Computed properties of LuLiSTe (R-3m)

LuLiSTe was derived from YCuSTe (R-3m) by replacing Cu by Li, then replacing Y by Lu.

Our DFT code relaxed the cell in r2SCAN, with our DFT code's soft PAW datasets, plane waves to 500 eV, Gaussian smearing of 0.02 eV. That geometry also served for the hybrid HSE06 (our DFT code). A copy was also relaxed with PBEsol (our DFT code).

Computing times, on virtual CPUs of a shared AMD EPYC server
Method | k-points | One run
r2SCAN (our DFT code) | 7×7×7 | 61 s on 1 CPU
PBEsol (our DFT code) | 7×7×7 | 36 s on 1 CPU
mBJ (VASP) | 7×7×7 | not given
TASK (VASP) | 7×7×7 | not given
PBE0-1/3 (VASP) | 4×4×4 | not given
HSE06 (our DFT code) | 4×4×4 | 73 s on 2 CPUs
One run is the wall time to compute the 8-atom cell from scratch, at fixed geometry with those k-points, plus any analysis of its bands, orbitals and charges, which differs between methods.

Spin-orbit coupling is left out of the properties listed below, though the crystal holds Te. The formation energy's elemental references include the S8 molecule.

{"space_group": "R-3m (No. 166, hexagonal axes)", "abc_angstrom": [4.434, 4.434, 33.916], "angles": [90, 90, 120], "sites": [["S", "6c", 0, 0, 0.1966], ["Li", "6c", 0, 0, 0.306], ["Lu", "6c", 0, 0, 0.1158], ["Te", "6c", 0, 0, 0.3894]]}

Band gap (eV): r2SCAN gives 2.30, HSE06 gives 2.74, PBEsol gives 1.77
Formation energy (eV/atom): r2SCAN gives −1.709, PBEsol gives −1.488
Volume per atom (Å³): r2SCAN gives 24.06, PBEsol gives 23.27
Mean static permittivity: r2SCAN gives 13.2, PBEsol gives 13.7
Bulk modulus (GPa): PBEsol gives 51
Harmonic-mean electron mass (m_e): r2SCAN gives 0.807, PBEsol gives 0.720

In r2SCAN the gap is indirect; the valence edge is mainly Te p and S p; the conduction edge is mainly Lu d and Lu s. PBE0-1/3 typically makes a semiconductor's gap 1.1 eV too wide. The hybrid PBE0-1/3 in the program VASP disagrees on the band gap, giving 3.94 eV.

At 0 K, r2SCAN finds no imaginary vibration at the zone centre.